Magnetic moments of EuYGaSi3 (Pnma)

The starting structure is that of Y2AlGe3 (Pnma), with the Y on one of its sites replaced by Eu, Ge replaced by Si, and Al replaced by Ga.

VASP relaxed the atoms and the lattice in PBE+U, with PBE PAW potentials (Si, Ga_d, Y_sv, Eu), a 520 eV cutoff, Gaussian smearing of 0.1 eV, U = 6 eV on Eu f and 4×6×2 k-points along the computed cell's own vectors. The spins are collinear and spin–orbit coupling is left out, so no moment has an orbital part. An atom's moment is the part within a sphere round it, so the atoms' moments needn't add up to the cell's. In a test, a search of spin orders like the one below ended with antiparallel spins for three in four known antiferromagnets, and with parallel ones for seven in eight ferromagnets.

Computing times, on virtual CPUs of a shared Intel Xeon server
Method | k-points | Work | Runs | Total CPU time
PBE+U (VASP) | 4×6×2 | 1 cell of 24 atoms, relaxed | 5 | 34 h
A total includes any relaxation, mostly from another method's geometry, and further runs for band edges, spin states, other properties or references, whose cells and meshes can differ.

The PBE+U formation energy is against the pure elements, each relaxed by the same method, and has no fitted corrections. In a test on known compounds, such values lay typically 0.05 eV per atom from measured enthalpies, and over 0.18 in one case of ten. It doesn't show whether the crystal is stable against other compounds.

The crystal is orthorhombic (Pnma). Its 24-atom cell in fractional coordinates:
a, b, c = 6.731, 4.288, 17.911 Å; α, β, γ = 90°, 90°, 90°
Si 0.4725 0.25 0.685
Si 0.5275 0.75 0.315
Si 0.9725 0.25 0.815
Si 0.0275 0.75 0.185
Si 0.3798 0.75 0.1915
Si 0.6202 0.25 0.8085
Si 0.8798 0.75 0.3085
Si 0.1202 0.25 0.6915
Si 0.2581 0.75 0.9691
Si 0.7419 0.25 0.0309
Si 0.7581 0.75 0.5309
Si 0.2419 0.25 0.4691
Ga 0.9435 0.25 0.5653
Ga 0.0565 0.75 0.4347
Ga 0.4435 0.25 0.9347
Ga 0.5565 0.75 0.0653
Y 0.6859 0.25 0.4152
Y 0.3141 0.75 0.5848
Y 0.1859 0.25 0.0848
Y 0.8141 0.75 0.9152
Eu 0.2049 0.25 0.2998
Eu 0.7951 0.75 0.7002
Eu 0.7049 0.25 0.2002
Eu 0.2951 0.75 0.7998

Spin moments in μB, in the same order of atoms:
PBE+U: −0.02 −0.02 −0.02 −0.02 −0.02 −0.02 −0.02 −0.02 −0.01 −0.01 −0.01 −0.01 0.00 0.00 0.00 0.00 −0.01 −0.01 −0.01 −0.01 6.67 6.67 6.67 6.67

Property | Method and value
Net spin moment of the 24-atom cell | PBE+U gives 28.06 μB
Formation energy | PBE+U gives −0.456 eV/atom
Volume | PBE+U gives 21.54 Å³ per atom

In PBE+U the state given has parallel spins, and no gap or one of under 0.1 eV. Its spins started with sizes of 7 μB on Eu. The crystal was first relaxed from a start with parallel spins, and two other patterns of signs were then tried at that geometry. The first state is the one given. The nearest other had antiparallel spins that cancel, and lay within 1 meV per atom of Eu of it, above or below. So small a difference leaves the true order open. The relaxation kept the symmetry of the atoms and their starting spins. Any distortions of under 0.02 Å were then averaged out.